Relaxed structures: ZrS2

The crystal structure of ZrS2 was changed from P42/nmc to I41/amd, P21/c, Fm-3m or pyrite. The composition was held, and the atoms and the lattice relaxed within each structure's symmetry.

ZrS2 (I41/amd), relaxed in PBEsol:
{"group": "I4_1/amd", "origin": 2, "cell": {"a": 5.045, "c": 10.839}, "sites": [["S", "8e", 0, 0.25, 0.1081], ["Zr", "4a", 0, 0.25, 0.875]]}

ZrS2 (P21/c), relaxed in PBEsol:
{"group": "P2_1/c", "cell": {"a": 6.044, "b": 6.342, "c": 6.303, "beta": 99.31}, "sites": [["S", "4e", 0.0801, 0.1362, 0.8172], ["S", "4e", 0.4203, 0.731, 0.9934], ["Zr", "4e", 0.2911, 0.0615, 0.2021]]}

ZrS2 (Pa-3), unstable to distortion according to a learned potential, relaxed in PBEsol:
{"group": "Pa-3", "cell": {"a": 6.272}, "sites": [["S", "8c", 0.1506, 0.6506, 0.8494], ["Zr", "4a", 0, 0, 0]]}
